Relaxed structures: Zn3STe2

Films of Zn3STe2 with (11-20) faces were cut to different thicknesses. Each has the bulk's composition, and bare surfaces. Indices refer to the conventional cell of the ordered crystal (P3m1). On the cubic axes of the simpler crystal in which S and Te aren't told apart, (11-20) is of the type {110}. The in-plane lattice was held at the bulk's, and all atoms relaxed.

The (11-20) surface of Zn3STe2 (P3m1), 4.1 Å film, relaxed in PBEsol (VASP):
12
Lattice="10.1136 0 0 0 7.1619 0 0 0 15.0641" pbc="T T F"
Te 5.822 6.244 6.131
Te 2.361 3.666 6.155
S 9.135 1.38 6.659
Zn 0.033 3.34 7.223
Zn 3.489 5.771 7.154
Zn 6.973 1.085 7.29
Zn 6.973 4.666 7.774
Zn 0.033 6.921 7.841
Zn 3.489 2.19 7.91
S 9.135 4.961 8.405
Te 2.361 0.085 8.909
Te 5.822 2.663 8.933

The (11-20) surface of Zn3STe2 (P3m1), 6.2 Å film, relaxed in PBEsol (VASP):
18
Lattice="10.1136 0 0 0 7.1619 0 0 0 17.1283" pbc="T T F"
Te 2.374 3.556 6.211
Te 6.043 5.939 6.206
S 9.241 1.301 6.627
Zn 7.024 1.019 6.936
Zn 3.559 5.744 6.85
Zn 10.069 3.381 7.081
Te 2.391 0.114 8.564
Zn 9.861 0.133 8.564
Zn 3.133 2.639 8.564
Te 5.786 2.583 8.564
S 9.177 4.937 8.564
Zn 6.811 5.008 8.564
Zn 10.069 3.381 10.047
Zn 7.024 1.019 10.192
Zn 3.559 5.744 10.278
S 9.241 1.301 10.501
Te 2.374 3.556 10.917
Te 6.043 5.939 10.923

The (11-20) surface of Zn3STe2 (P3m1), 8.3 Å film, relaxed in PBEsol (VASP):
24
Lattice="10.1136 0 0 0 7.1619 0 0 0 19.1924" pbc="T T F"
Te 2.349 3.559 6.133
Te 6.015 5.956 6.104
S 9.269 1.285 6.712
Zn 3.566 5.688 6.903
Zn 7.058 0.947 7.009
Zn 0.014 3.349 7.229
Zn 3.263 2.532 8.344
Zn 6.85 4.94 8.365
Te 2.407 0.068 8.613
Zn 9.881 0.065 8.569
Te 5.877 2.525 8.63
S 9.188 4.896 8.652
S 9.188 1.315 10.54
Te 2.407 3.649 10.579
Zn 9.881 3.646 10.623
Te 5.877 6.106 10.562
Zn 6.85 1.359 10.828
Zn 3.263 6.113 10.849
Zn 0.014 6.93 11.964
Zn 7.058 4.528 12.183
Zn 3.566 2.107 12.289
S 9.269 4.866 12.48
Te 6.015 2.375 13.089
Te 2.349 7.14 13.059
